Relaxed structures: ZrCo3B2

In ZrCo3B2, every Co atom was replaced by Ru, Rh or Ir. Each began in the structure of ZrCo3B2, and the atoms and the lattice relaxed within its symmetry.

ZrIr3B2 (P6/mmm), held on the lattice of ZrCo3B2, relaxed in PBE (Quantum ESPRESSO):
{"group": "P6/mmm", "cell": {"a": 4.845, "c": 3.046}, "sites": [["B", "2c", "1/3", "2/3", 0], ["Ir", "3g", 0, 0.5, 0.5], ["Zr", "1a", 0, 0, 0]]}
